Relaxed structures: C12H14Cl4N4O2Pt

Hydrostatic pressure was applied to C12H14Cl4N4O2Pt. The atoms and the lattice relaxed at each pressure.

C12H14Cl4N4O2Pt (P-1), relaxed in r2SCAN+D3(BJ):
{"group": "P-1", "cell": {"a": 6.78, "b": 7.473, "c": 8.307, "alpha": 90.21, "beta": 106.37, "gamma": 92.3}, "sites": [["C", "2i", 0.207, 0.3142, 0.8627], ["C", "2i", 0.2118, 0.1891, 0.6039], ["C", "2i", 0.2736, 0.8841, 0.0941], ["C", "2i", 0.4052, 0.2654, 0.9372], ["C", "2i", 0.4108, 0.138, 0.6729], ["C", "2i", 0.4904, 0.8248, 0.1591], ["Cl", "2i", 0.2294, 0.4561, 0.2594], ["Cl", "2i", 0.3002, 0.6879, 0.6044], ["H", "2i", 0.0275, 0.8895, 0.888], ["H", "2i", 0.0299, 0.6846, 0.3529], ["H", "2i", 0.1159, 0.3841, 0.9282], ["H", "2i", 0.1274, 0.1674, 0.4737], ["H", "2i", 0.2313, 0.7688, 0.8599], ["H", "2i", 0.4705, 0.2978, 0.0692], ["H", "2i", 0.4915, 0.0705, 0.5978], ["N", "2i", 0.1167, 0.2739, 0.7006], ["N", "2i", 0.1702, 0.8396, 0.9365], ["O", "2i", 0.1997, 0.9717, 0.188], ["Pt", "1h", 0.5, 0.5, 0.5]]}

C12H14Cl4N4O2Pt (P-1), relaxed in rVV10:
{"group": "P-1", "cell": {"a": 6.798, "b": 7.502, "c": 8.341, "alpha": 90.79, "beta": 106.35, "gamma": 92.77}, "sites": [["C", "2i", 0.2082, 0.3144, 0.8611], ["C", "2i", 0.212, 0.1873, 0.6006], ["C", "2i", 0.2734, 0.8855, 0.0962], ["C", "2i", 0.4063, 0.2654, 0.9355], ["C", "2i", 0.4108, 0.1361, 0.67], ["C", "2i", 0.4896, 0.826, 0.1612], ["Cl", "2i", 0.2252, 0.4546, 0.2561], ["Cl", "2i", 0.2989, 0.69, 0.6073], ["H", "2i", 0.0264, 0.8918, 0.888], ["H", "2i", 0.0301, 0.6854, 0.3558], ["H", "2i", 0.1179, 0.3851, 0.9275], ["H", "2i", 0.1276, 0.1645, 0.4698], ["H", "2i", 0.23, 0.7701, 0.8592], ["H", "2i", 0.4721, 0.2986, 0.0681], ["H", "2i", 0.491, 0.0676, 0.5943], ["N", "2i", 0.1167, 0.2729, 0.698], ["N", "2i", 0.1692, 0.8413, 0.9371], ["O", "2i", 0.199, 0.9738, 0.1914], ["Pt", "1h", 0.5, 0.5, 0.5]]}

C12H14Cl4N4O2Pt (P-1), at 1.5 GPa, relaxed in r2SCAN+D3(BJ):
{"group": "P-1", "cell": {"a": 6.765, "b": 7.103, "c": 8.118, "alpha": 88.32, "beta": 73.8, "gamma": 87.07}, "sites": [["C", "2i", 0.2046, 0.8208, 0.3943], ["C", "2i", 0.2058, 0.6846, 0.134], ["C", "2i", 0.2726, 0.1181, 0.9055], ["C", "2i", 0.4063, 0.731, 0.0599], ["C", "2i", 0.4068, 0.8673, 0.3267], ["C", "2i", 0.4909, 0.1755, 0.8423], ["Cl", "2i", 0.2262, 0.5524, 0.7398], ["Cl", "2i", 0.2958, 0.3124, 0.395], ["H", "2i", 0.0227, 0.1133, 0.1133], ["H", "2i", 0.0368, 0.3079, 0.6503], ["H", "2i", 0.1154, 0.6116, 0.0679], ["H", "2i", 0.1169, 0.8477, 0.5251], ["H", "2i", 0.2277, 0.2361, 0.1425], ["H", "2i", 0.4746, 0.6946, 0.9269], ["H", "2i", 0.4865, 0.9383, 0.4023], ["N", "2i", 0.1116, 0.732, 0.2964], ["N", "2i", 0.1662, 0.1652, 0.0641], ["O", "2i", 0.2001, 0.0287, 0.809], ["Pt", "1h", 0.5, 0.5, 0.5]]}

C12H14Cl4N4O2Pt (P-1), at 1.5 GPa, relaxed in rVV10:
{"group": "P-1", "cell": {"a": 6.741, "b": 7.213, "c": 8.141, "alpha": 89.17, "beta": 73.94, "gamma": 85.93}, "sites": [["C", "2i", 0.2031, 0.8219, 0.4009], ["C", "2i", 0.2072, 0.6839, 0.138], ["C", "2i", 0.2738, 0.1141, 0.9016], ["C", "2i", 0.4047, 0.8703, 0.3322], ["C", "2i", 0.4074, 0.7317, 0.0636], ["C", "2i", 0.4913, 0.1726, 0.8381], ["Cl", "2i", 0.2208, 0.5506, 0.7448], ["Cl", "2i", 0.2964, 0.3122, 0.3901], ["H", "2i", 0.0213, 0.1106, 0.1118], ["H", "2i", 0.0373, 0.3093, 0.644], ["H", "2i", 0.1153, 0.849, 0.5329], ["H", "2i", 0.1186, 0.6096, 0.0709], ["H", "2i", 0.2251, 0.2351, 0.1408], ["H", "2i", 0.4768, 0.6944, 0.9297], ["H", "2i", 0.4829, 0.9426, 0.4085], ["N", "2i", 0.1109, 0.732, 0.302], ["N", "2i", 0.1652, 0.1619, 0.0616], ["O", "2i", 0.2023, 0.0225, 0.804], ["Pt", "1h", 0.5, 0.5, 0.5]]}

C12H14Cl4N4O2Pt (P-1), at 3 GPa, relaxed in r2SCAN+D3(BJ):
{"group": "P-1", "cell": {"a": 6.702, "b": 6.957, "c": 7.968, "alpha": 87.66, "beta": 73.87, "gamma": 86.01}, "sites": [["C", "2i", 0.1983, 0.8245, 0.3988], ["C", "2i", 0.205, 0.6837, 0.1346], ["C", "2i", 0.2736, 0.1162, 0.9022], ["C", "2i", 0.4025, 0.8693, 0.3317], ["C", "2i", 0.407, 0.7301, 0.0603], ["C", "2i", 0.4923, 0.1744, 0.8397], ["Cl", "2i", 0.2222, 0.5536, 0.742], ["Cl", "2i", 0.2962, 0.313, 0.3918], ["H", "2i", 0.0192, 0.1124, 0.1129], ["H", "2i", 0.0423, 0.3055, 0.6481], ["H", "2i", 0.1082, 0.853, 0.5312], ["H", "2i", 0.1159, 0.6089, 0.0673], ["H", "2i", 0.2237, 0.2385, 0.1417], ["H", "2i", 0.4778, 0.6925, 0.9254], ["H", "2i", 0.481, 0.9413, 0.4089], ["N", "2i", 0.1073, 0.7343, 0.2986], ["N", "2i", 0.1636, 0.1647, 0.0625], ["O", "2i", 0.2039, 0.0242, 0.8034], ["Pt", "1h", 0.5, 0.5, 0.5]]}

C12H14Cl4N4O2Pt (P-1), at 3 GPa, relaxed in rVV10:
{"group": "P-1", "cell": {"a": 6.707, "b": 7.012, "c": 8.022, "alpha": 88.28, "beta": 74.2, "gamma": 85.48}, "sites": [["C", "2i", 0.1996, 0.8253, 0.4009], ["C", "2i", 0.206, 0.6824, 0.1361], ["C", "2i", 0.2735, 0.1147, 0.9008], ["C", "2i", 0.4033, 0.8712, 0.333], ["C", "2i", 0.4074, 0.7297, 0.0618], ["C", "2i", 0.4916, 0.1732, 0.8385], ["Cl", "2i", 0.2191, 0.5541, 0.7448], ["Cl", "2i", 0.2937, 0.3119, 0.3894], ["H", "2i", 0.0187, 0.1109, 0.1124], ["H", "2i", 0.0414, 0.3069, 0.6457], ["H", "2i", 0.1106, 0.8543, 0.5336], ["H", "2i", 0.1173, 0.6066, 0.0684], ["H", "2i", 0.2233, 0.2378, 0.1417], ["H", "2i", 0.4779, 0.6912, 0.9269], ["H", "2i", 0.4818, 0.9446, 0.4101], ["N", "2i", 0.1079, 0.7339, 0.3006], ["N", "2i", 0.163, 0.164, 0.0614], ["O", "2i", 0.2031, 0.0213, 0.8013], ["Pt", "1h", 0.5, 0.5, 0.5]]}

C12H14Cl4N4O2Pt (P-1), at 4.5 GPa, relaxed in r2SCAN+D3(BJ):
{"group": "P-1", "cell": {"a": 6.632, "b": 6.865, "c": 7.854, "alpha": 87.24, "beta": 74.25, "gamma": 85.16}, "sites": [["C", "2i", 0.1947, 0.8268, 0.4015], ["C", "2i", 0.2045, 0.6819, 0.1348], ["C", "2i", 0.2739, 0.1144, 0.9], ["C", "2i", 0.4003, 0.8713, 0.3344], ["C", "2i", 0.4074, 0.7289, 0.0602], ["C", "2i", 0.4931, 0.1732, 0.8385], ["Cl", "2i", 0.2199, 0.5534, 0.7436], ["Cl", "2i", 0.2956, 0.3132, 0.3898], ["H", "2i", 0.0163, 0.1118, 0.1123], ["H", "2i", 0.0453, 0.3055, 0.6469], ["H", "2i", 0.1037, 0.8563, 0.535], ["H", "2i", 0.116, 0.6049, 0.0671], ["H", "2i", 0.2211, 0.2404, 0.1407], ["H", "2i", 0.4787, 0.9444, 0.4123], ["H", "2i", 0.4796, 0.69, 0.9243], ["N", "2i", 0.1048, 0.7348, 0.2999], ["N", "2i", 0.1613, 0.165, 0.0608], ["O", "2i", 0.2063, 0.0196, 0.7996], ["Pt", "1h", 0.5, 0.5, 0.5]]}

C12H14Cl4N4O2Pt (P-1), at 4.5 GPa, relaxed in rVV10:
{"group": "P-1", "cell": {"a": 6.688, "b": 6.883, "c": 7.906, "alpha": 87.6, "beta": 74.01, "gamma": 85.02}, "sites": [["C", "2i", 0.1947, 0.8277, 0.4045], ["C", "2i", 0.2049, 0.6831, 0.1362], ["C", "2i", 0.2745, 0.1139, 0.8985], ["C", "2i", 0.4003, 0.8709, 0.3372], ["C", "2i", 0.4075, 0.7297, 0.0616], ["C", "2i", 0.4928, 0.1729, 0.8367], ["Cl", "2i", 0.2161, 0.5546, 0.7463], ["Cl", "2i", 0.2944, 0.3123, 0.387], ["H", "2i", 0.0163, 0.1103, 0.1126], ["H", "2i", 0.0462, 0.3036, 0.6443], ["H", "2i", 0.104, 0.8577, 0.5385], ["H", "2i", 0.1169, 0.6067, 0.0674], ["H", "2i", 0.2204, 0.24, 0.1413], ["H", "2i", 0.4781, 0.944, 0.4157], ["H", "2i", 0.4798, 0.6911, 0.9251], ["N", "2i", 0.1043, 0.7365, 0.3021], ["N", "2i", 0.1614, 0.1638, 0.0607], ["O", "2i", 0.2063, 0.0187, 0.7971], ["Pt", "1h", 0.5, 0.5, 0.5]]}

C12H14Cl4N4O2Pt (P-1), at 6 GPa, relaxed in r2SCAN+D3(BJ):
{"group": "P-1", "cell": {"a": 6.606, "b": 6.755, "c": 7.768, "alpha": 86.75, "beta": 74.25, "gamma": 84.82}, "sites": [["C", "2i", 0.1915, 0.8282, 0.4029], ["C", "2i", 0.2039, 0.681, 0.1339], ["C", "2i", 0.2742, 0.1138, 0.8989], ["C", "2i", 0.3986, 0.8708, 0.3365], ["C", "2i", 0.4076, 0.7281, 0.0591], ["C", "2i", 0.4937, 0.1733, 0.8381], ["Cl", "2i", 0.2178, 0.555, 0.7442], ["Cl", "2i", 0.295, 0.3125, 0.389], ["H", "2i", 0.0144, 0.1102, 0.1131], ["H", "2i", 0.0485, 0.3045, 0.6472], ["H", "2i", 0.0992, 0.8585, 0.5372], ["H", "2i", 0.1158, 0.6029, 0.0655], ["H", "2i", 0.2193, 0.2407, 0.1415], ["H", "2i", 0.4767, 0.944, 0.4156], ["H", "2i", 0.4809, 0.6893, 0.922], ["N", "2i", 0.1025, 0.7356, 0.2998], ["N", "2i", 0.1599, 0.1643, 0.061], ["O", "2i", 0.2079, 0.0182, 0.7966], ["Pt", "1h", 0.5, 0.5, 0.5]]}

C12H14Cl4N4O2Pt (P-1), at 6 GPa, relaxed in rVV10:
{"group": "P-1", "cell": {"a": 6.643, "b": 6.791, "c": 7.825, "alpha": 87.26, "beta": 74.12, "gamma": 84.39}, "sites": [["C", "2i", 0.1913, 0.828, 0.4065], ["C", "2i", 0.2042, 0.682, 0.1356], ["C", "2i", 0.2753, 0.1128, 0.897], ["C", "2i", 0.3984, 0.87, 0.3398], ["C", "2i", 0.4077, 0.7288, 0.0611], ["C", "2i", 0.4936, 0.1729, 0.8358], ["Cl", "2i", 0.214, 0.5546, 0.7473], ["Cl", "2i", 0.2944, 0.3119, 0.3858], ["H", "2i", 0.0146, 0.1091, 0.1128], ["H", "2i", 0.0495, 0.3033, 0.6442], ["H", "2i", 0.0994, 0.8583, 0.5415], ["H", "2i", 0.1166, 0.6047, 0.0661], ["H", "2i", 0.2184, 0.2411, 0.1411], ["H", "2i", 0.4757, 0.9429, 0.4196], ["H", "2i", 0.4812, 0.69, 0.9234], ["N", "2i", 0.1017, 0.7368, 0.3025], ["N", "2i", 0.1602, 0.1632, 0.0601], ["O", "2i", 0.2089, 0.0157, 0.7942], ["Pt", "1h", 0.5, 0.5, 0.5]]}
